Computed properties of Cd2Sn2Se3Te (P4mm)

This crystal was built from Pb2Sn2Se3Te (P4mm; itself made from Pb4SSe3 by substitution) by replacing Pb by Cd.

How was it computed?
VASP relaxed the cell in r2SCAN, with PBE PAW potentials (Se, Cd, Sn_d, Te), a 500 eV cutoff, Gaussian smearing of 0.1 eV. That geometry also served for LDA (GPAW). A copy was also relaxed with PBEsol (VASP) and the machine-learned potential PET-OMAD-S.

Computing times, on virtual CPUs of a shared Intel Xeon server
Method | k-points | One run
r2SCAN (VASP) | 9×9×3 | not given
r2SCAN (GPAW) | 9×9×3 | 3.3 min on 4 CPUs
PBEsol (VASP) | 9×9×3 | not given
LDA (GPAW) | 9×9×3 | 2.1 min on 2 CPUs
TASK (VASP) | 9×9×3 | not given
LAK (VASP) | 9×9×3 | not given
HSE06 (VASP) | 10×10×4 | not given
PET-OMAD-S | n/a | under 1 s on 1 CPU
One run is the wall time to compute the 8-atom cell from scratch, at fixed geometry with those k-points, plus any analysis of its bands, orbitals and charges, which differs between methods. HSE06 (VASP) takes its exact exchange from every second k-point along each axis.

The density of states is a broadened average over interpolated bands, and can be 20% or more from the value at the Fermi level itself.

Where are the atoms?
The crystal is tetragonal (P4mm). Its primitive cell in POSCAR format:
Cd2Sn2Se3Te
1.0
4.2182 0 0
0 4.2182 0
0 0 11.9372
Se Sn Te Cd
3 2 1 2
Direct
0.5 0.5 0.2553
0 0 0.9924
0.5 0.5 0.7531
0 0 0.2457
0.5 0.5 0.9879
0 0 0.5127
0 0 0.7566
0.5 0.5 0.4962

What is known of its stability?
At 0 K, PET-OMAD-S finds a vibration that is very soft or unstable.

What does the calculation predict?
Property | r2SCAN | PBEsol | PET-OMAD-S | LDA
Formation energy (eV/atom) | −0.456 | −0.395 | −0.401 | n/a
Volume per atom (Å³) | 26.55 | 25.57 | 25.49 | n/a
Density of states at E_F (states/eV per atom) | 0.10 | 0.15 | n/a | 0.17

It has no band gap in r2SCAN. It has none in HSE06 either.